Relaxed structures: CrCo2PdN

In CrCo2PdN, every Pd atom was replaced by Ni, Cu or Pt. Each began in the structure of CrCo2PdN, and the atoms and the lattice relaxed within its symmetry.

CrCo2PdN (P4/mmm), spin-polarized, relaxed in PBEsol (VASP):
{"group": "P4/mmm", "cell": {"a": 3.754, "c": 3.785}, "sites": [["Co", "2e", 0, 0.5, 0.5], ["Cr", "1a", 0, 0, 0], ["N", "1b", 0, 0, 0.5], ["Pd", "1c", 0.5, 0.5, 0]]}

CrCo2PdN (P4/mmm), spin-polarized, relaxed in BEEF-vdW (VASP):
{"group": "P4/mmm", "cell": {"a": 3.842, "c": 3.858}, "sites": [["Co", "2e", 0, 0.5, 0.5], ["Cr", "1a", 0, 0, 0], ["N", "1b", 0, 0, 0.5], ["Pd", "1c", 0.5, 0.5, 0]]}

CrCo2PdN (P4/mmm), spin-polarized, relaxed in LDA (GPAW) (doubtful):
{"group": "P4/mmm", "cell": {"a": 3.71, "c": 3.742}, "sites": [["Co", "2e", 0, 0.5, 0.5], ["Cr", "1a", 0, 0, 0], ["N", "1b", 0, 0, 0.5], ["Pd", "1c", 0.5, 0.5, 0]]}

CrCo2NiN (P4/mmm), spin-polarized, relaxed in BEEF-vdW (VASP):
{"group": "P4/mmm", "cell": {"a": 3.745, "c": 3.79}, "sites": [["Co", "2e", 0, 0.5, 0.5], ["Cr", "1a", 0, 0, 0], ["N", "1b", 0, 0, 0.5], ["Ni", "1c", 0.5, 0.5, 0]]}

CrCo2NiN (P4/mmm), spin-polarized, relaxed in r2SCAN (VASP) (doubtful):
{"group": "P4/mmm", "cell": {"a": 3.719, "c": 3.799}, "sites": [["Co", "2e", 0, 0.5, 0.5], ["Cr", "1a", 0, 0, 0], ["N", "1b", 0, 0, 0.5], ["Ni", "1c", 0.5, 0.5, 0]]}

CrCo2CuN (P4/mmm), spin-polarized, relaxed in BEEF-vdW (VASP):
{"group": "P4/mmm", "cell": {"a": 3.78, "c": 3.796}, "sites": [["Co", "2e", 0, 0.5, 0.5], ["Cr", "1a", 0, 0, 0], ["Cu", "1c", 0.5, 0.5, 0], ["N", "1b", 0, 0, 0.5]]}

CrCo2CuN (P4/mmm), spin-polarized, relaxed in r2SCAN (VASP) (doubtful):
{"group": "P4/mmm", "cell": {"a": 3.758, "c": 3.81}, "sites": [["Co", "2e", 0, 0.5, 0.5], ["Cr", "1a", 0, 0, 0], ["Cu", "1c", 0.5, 0.5, 0], ["N", "1b", 0, 0, 0.5]]}

CrCo2PtN (P4/mmm), spin-polarized, relaxed in BEEF-vdW (VASP) (doubtful):
{"group": "P4/mmm", "cell": {"a": 3.843, "c": 3.867}, "sites": [["Co", "2e", 0, 0.5, 0.5], ["Cr", "1a", 0, 0, 0], ["N", "1b", 0, 0, 0.5], ["Pt", "1c", 0.5, 0.5, 0]]}

CrCo2PtN (P4/mmm), spin-polarized, relaxed in LDA (GPAW) (doubtful):
{"group": "P4/mmm", "cell": {"a": 3.722, "c": 3.721}, "sites": [["Co", "2e", 0, 0.5, 0.5], ["Cr", "1a", 0, 0, 0], ["N", "1b", 0, 0, 0.5], ["Pt", "1c", 0.5, 0.5, 0]]}

CrCo2PtN (P4/mmm), spin-polarized, relaxed in r2SCAN (VASP) (doubtful):
{"group": "P4/mmm", "cell": {"a": 3.802, "c": 3.928}, "sites": [["Co", "2e", 0, 0.5, 0.5], ["Cr", "1a", 0, 0, 0], ["N", "1b", 0, 0, 0.5], ["Pt", "1c", 0.5, 0.5, 0]]}

CrCo2CuN (P4/mmm), held on the lattice of CrCo2PdN, spin-polarized, relaxed in PBEsol (VASP):
{"group": "P4/mmm", "cell": {"a": 3.754, "c": 3.785}, "sites": [["Co", "2e", 0, 0.5, 0.5], ["Cr", "1a", 0, 0, 0], ["Cu", "1c", 0.5, 0.5, 0], ["N", "1b", 0, 0, 0.5]]}

CrCo2CuN (P4/mmm), held on the lattice of CrCo2PdN, spin-polarized, relaxed in BEEF-vdW (VASP):
{"group": "P4/mmm", "cell": {"a": 3.842, "c": 3.858}, "sites": [["Co", "2e", 0, 0.5, 0.5], ["Cr", "1a", 0, 0, 0], ["Cu", "1c", 0.5, 0.5, 0], ["N", "1b", 0, 0, 0.5]]}

CrCo2CuN (P4/mmm), held on the lattice of CrCo2PdN, spin-polarized, relaxed in r2SCAN (VASP) (doubtful):
{"group": "P4/mmm", "cell": {"a": 3.795, "c": 3.933}, "sites": [["Co", "2e", 0, 0.5, 0.5], ["Cr", "1a", 0, 0, 0], ["Cu", "1c", 0.5, 0.5, 0], ["N", "1b", 0, 0, 0.5]]}
